Relaxed structures: Tl2PdClBr3

Films of Tl2PdClBr3 with (010) faces were cut to different thicknesses. Each has the bulk's composition, and bare surfaces. Indices refer to the conventional cell of the ordered crystal (Amm2). The in-plane lattice was held at the bulk's, and all atoms relaxed.

Tl2PdClBr3 (Amm2), relaxed in PBEsol:
{"group": "Amm2", "cell": {"a": 4.234, "b": 10.121, "c": 10.46}, "sites": [["Br", "2b", 0.5, 0, 0.5201], ["Br", "4e", 0.5, 0.24, 0.7511], ["Cl", "2b", 0.5, 0, 0.9712], ["Pd", "2b", 0.5, 0, 0.7511], ["Tl", "4d", 0, 0.2423, 0.0004]]}

The (010) surface of Tl2PdClBr3 (Amm2), 10.1 Å film, relaxed in HSE06:
14
Lattice="10.7573 0 0 0 4.4015 0 0 0 22.9648" pbc="T T F"
Br 7.991 2.201 6.387
Tl 5.742 0 6.653
Pd 8.005 2.201 8.842
Br 10.424 2.201 8.812
Cl 5.667 2.201 8.861
Tl 10.674 0 11.244
Br 8.023 2.201 11.283
Tl 5.295 0 11.72
Br 2.644 2.201 11.682
Cl 0.289 2.201 14.104
Pd 2.627 2.201 14.123
Br 5.045 2.201 14.152
Tl 0.363 0 16.312
Br 2.612 2.201 16.578

The (010) surface of Tl2PdClBr3 (Amm2), 10.1 Å film, relaxed in PBEsol:
14
Lattice="10.4597 0 0 0 4.2343 0 0 0 22.9648" pbc="T T F"
Br 7.82 2.117 6.49
Tl 5.576 0 6.75
Cl 5.459 2.117 8.933
Pd 7.779 2.117 8.926
Br 10.183 2.117 8.917
Tl 10.371 0 11.334
Br 7.774 2.117 11.35
Tl 5.141 0 11.631
Br 2.544 2.117 11.615
Cl 0.229 2.117 14.032
Pd 2.549 2.117 14.039
Br 4.953 2.117 14.048
Tl 0.347 0 16.214
Br 2.59 2.117 16.474

The (010) surface of Tl2PdClBr3 (Amm2), 10.1 Å film, relaxed in r2SCAN:
14
Lattice="10.6864 0 0 0 4.3022 0 0 0 22.9648" pbc="T T F"
Br 7.952 2.151 6.43
Tl 5.678 0 6.698
Cl 5.603 2.151 8.917
Pd 7.955 2.151 8.894
Br 10.381 2.151 8.858
Tl 10.617 0 11.317
Br 7.968 2.151 11.346
Tl 5.274 0 11.648
Br 2.625 2.151 11.619
Cl 0.259 2.151 14.048
Pd 2.611 2.151 14.071
Br 5.038 2.151 14.107
Tl 0.335 0 16.266
Br 2.608 2.151 16.534

The (010) surface of Tl2PdClBr3 (Amm2), 15.2 Å film, relaxed in HSE06:
21
Lattice="10.7573 0 0 0 4.4015 0 0 0 28.0253" pbc="T T F"
Br 8.119 2.201 6.328
Tl 5.878 0 6.473
Cl 5.668 2.201 8.695
Pd 8.015 2.201 8.785
Br 10.423 2.201 8.877
Br 7.923 2.201 11.221
Tl 5.269 0 11.399
Tl 10.668 0 11.398
Br 2.649 2.201 11.565
Cl 0.34 2.201 14.013
Pd 2.648 2.201 14.013
Br 5.092 2.201 14.013
Br 2.649 2.201 16.46
Tl 5.269 0 16.627
Tl 10.668 0 16.627
Br 7.923 2.201 16.805
Br 10.423 2.201 19.148
Pd 8.015 2.201 19.24
Cl 5.668 2.201 19.331
Tl 5.878 0 21.553
Br 8.119 2.201 21.697

The (010) surface of Tl2PdClBr3 (Amm2), 15.2 Å film, relaxed in PBEsol:
21
Lattice="10.4597 0 0 0 4.2343 0 0 0 28.0253" pbc="T T F"
Br 7.933 2.117 6.495
Tl 5.696 0 6.663
Cl 5.466 2.117 8.855
Pd 7.794 2.117 8.929
Br 10.191 2.117 9.015
Tl 5.123 0 11.45
Br 7.71 2.117 11.35
Tl 10.367 0 11.499
Br 2.56 2.117 11.583
Cl 0.271 2.117 14.013
Pd 2.564 2.117 14.013
Br 4.989 2.117 14.013
Br 2.56 2.117 16.443
Tl 10.367 0 16.526
Tl 5.123 0 16.575
Br 7.71 2.117 16.675
Br 10.191 2.117 19.011
Pd 7.794 2.117 19.096
Cl 5.466 2.117 19.17
Tl 5.696 0 21.362
Br 7.933 2.117 21.53

The (010) surface of Tl2PdClBr3 (Amm2), 15.2 Å film, relaxed in r2SCAN:
21
Lattice="10.6864 0 0 0 4.3022 0 0 0 28.0253" pbc="T T F"
Br 8.054 2.151 6.394
Tl 5.788 0 6.566
Cl 5.604 2.151 8.798
Pd 7.965 2.151 8.859
Br 10.383 2.151 8.918
Br 7.898 2.151 11.308
Tl 5.253 0 11.409
Tl 10.611 0 11.456
Br 2.63 2.151 11.555
Cl 0.311 2.151 14.013
Pd 2.631 2.151 14.013
Br 5.084 2.151 14.013
Br 2.63 2.151 16.471
Tl 5.253 0 16.616
Tl 10.611 0 16.57
Br 7.898 2.151 16.717
Br 10.383 2.151 19.107
Cl 5.604 2.151 19.228
Pd 7.965 2.151 19.166
Tl 5.788 0 21.459
Br 8.054 2.151 21.631

The (010) surface of Tl2PdClBr3 (Amm2), 20.2 Å film, relaxed in HSE06:
28
Lattice="10.7573 0 0 0 4.4015 0 0 0 33.0858" pbc="T T F"
Br 8.076 2.201 6.268
Tl 5.836 0 6.463
Cl 5.68 2.201 8.682
Pd 8.024 2.201 8.725
Br 10.435 2.201 8.764
Br 7.979 2.201 11.161
Tl 10.701 0 11.251
Tl 5.304 0 11.412
Br 2.682 2.201 11.498
Cl 0.342 2.201 13.92
Pd 2.657 2.201 13.945
Br 5.092 2.201 13.978
Tl 10.721 0 16.365
Br 2.63 2.201 16.389
Tl 5.342 0 16.721
Br 8.009 2.201 16.697
Pd 8.035 2.201 19.141
Br 10.471 2.201 19.108
Cl 5.721 2.201 19.166
Br 8.06 2.201 21.588
Tl 10.683 0 21.673
Tl 5.323 0 21.834
Br 2.601 2.201 21.925
Br 5.056 2.201 24.321
Cl 0.301 2.201 24.403
Pd 2.645 2.201 24.361
Tl 0.457 0 26.623
Br 2.697 2.201 26.818

The (010) surface of Tl2PdClBr3 (Amm2), 20.2 Å film, relaxed in PBEsol:
28
Lattice="10.4597 0 0 0 4.2343 0 0 0 33.0858" pbc="T T F"
Br 7.907 2.117 6.486
Tl 5.668 0 6.683
Cl 5.476 2.117 8.875
Pd 7.802 2.117 8.921
Br 10.201 2.117 8.977
Br 7.746 2.117 11.343
Tl 10.392 0 11.446
Tl 5.148 0 11.491
Br 2.579 2.117 11.581
Cl 0.278 2.117 14.004
Pd 2.578 2.117 14.011
Br 4.997 2.117 14.023
Tl 10.431 0 16.408
Br 2.572 2.117 16.439
Br 7.802 2.117 16.647
Tl 5.201 0 16.678
Cl 5.508 2.117 19.082
Pd 7.807 2.117 19.075
Br 10.227 2.117 19.063
Br 7.809 2.117 21.505
Tl 5.162 0 21.64
Tl 10.378 0 21.595
Br 2.516 2.117 21.743
Br 4.971 2.117 24.109
Cl 0.246 2.117 24.211
Pd 2.572 2.117 24.165
Tl 0.438 0 26.403
Br 2.677 2.117 26.6

The (010) surface of Tl2PdClBr3 (Amm2), 20.2 Å film, relaxed in r2SCAN:
28
Lattice="10.6864 0 0 0 4.3022 0 0 0 33.0858" pbc="T T F"
Br 8.026 2.151 6.368
Tl 5.759 0 6.577
Cl 5.617 2.151 8.807
Pd 7.976 2.151 8.833
Br 10.395 2.151 8.852
Br 7.943 2.151 11.284
Tl 5.285 0 11.437
Tl 10.641 0 11.363
Br 2.659 2.151 11.518
Cl 0.311 2.151 13.951
Pd 2.638 2.151 13.977
Br 5.083 2.151 14.007
Tl 10.644 0 16.376
Br 2.613 2.151 16.434
Tl 5.3 0 16.709
Br 7.956 2.151 16.652
Cl 5.654 2.151 19.134
Pd 7.981 2.151 19.109
Br 10.427 2.151 19.079
Tl 10.628 0 21.648
Br 8.002 2.151 21.567
Tl 5.298 0 21.722
Br 2.6 2.151 21.802
Br 5.052 2.151 24.234
Cl 0.273 2.151 24.279
Pd 2.632 2.151 24.252
Tl 0.416 0 26.509
Br 2.682 2.151 26.718
